Relaxed structures: LuGa2AlO6

The Al and Ga atoms of LuGa2AlO6 were arranged in different patterns on the sites that they share. All patterns used one cell of 20 atoms with 6 of these sites, and the atoms and the lattice relaxed.

LuGa2AlO6 (R3), R3 order with 46% unlike pairs, relaxed in PBE (VASP):
{"group": "R3", "cell": {"a": 5.168, "c": 13.577}, "sites": [["Al", "3a", 0, 0, 0.6474], ["Ga", "3a", 0, 0, 0.1467], ["Ga", "3a", 0, 0, 0.8568], ["Lu", "3a", 0, 0, 0.3664], ["O", "9b", 0.0051, 0.6445, 0.9135], ["O", "9b", 0.0296, 0.4064, 0.4141]]}

LuGa2AlO6 (R3), R3 order with 100% unlike pairs, relaxed in PBE (VASP):
{"group": "R3", "cell": {"a": 5.145, "c": 13.901}, "sites": [["Al", "3a", 0, 0, 0.1529], ["Ga", "3a", 0, 0, 0.3617], ["Ga", "3a", 0, 0, 0.8525], ["Lu", "3a", 0, 0, 0.6385], ["O", "9b", 0.0087, 0.6841, 0.7531], ["O", "9b", 0.0631, 0.3665, 0.9117]]}

LuGa2AlO6 (R3), R3 order with 54% unlike pairs, relaxed in PBE (VASP):
{"group": "R3", "cell": {"a": 5.157, "c": 27.502}, "sites": [["Al", "3a", 0, 0, 0.5761], ["Al", "3a", 0, 0, 0.6771], ["Ga", "3a", 0, 0, 0.0723], ["Ga", "3a", 0, 0, 0.1795], ["Ga", "3a", 0, 0, 0.4255], ["Ga", "3a", 0, 0, 0.9272], ["Lu", "3a", 0, 0, 0.3175], ["Lu", "3a", 0, 0, 0.819], ["O", "9b", 0.0061, 0.3583, 0.0418], ["O", "9b", 0.0159, 0.344, 0.5447], ["O", "9b", 0.027, 0.6311, 0.7906], ["O", "9b", 0.0358, 0.629, 0.2915]]}

LuGa2AlO6 (R3), R3 order with 23% unlike pairs, relaxed in PBE (VASP):
{"group": "R3", "cell": {"a": 5.137, "c": 27.76}, "sites": [["Al", "3a", 0, 0, 0.0752], ["Al", "3a", 0, 0, 0.423], ["Ga", "3a", 0, 0, 0.3211], ["Ga", "3a", 0, 0, 0.5745], ["Ga", "3a", 0, 0, 0.8192], ["Ga", "3a", 0, 0, 0.926], ["Lu", "3a", 0, 0, 0.1806], ["Lu", "3a", 0, 0, 0.6841], ["O", "9b", 0.0023, 0.3138, 0.1212], ["O", "9b", 0.0252, 0.3539, 0.291], ["O", "9b", 0.0621, 0.7026, 0.5422], ["O", "9b", 0.0675, 0.714, 0.0443]]}
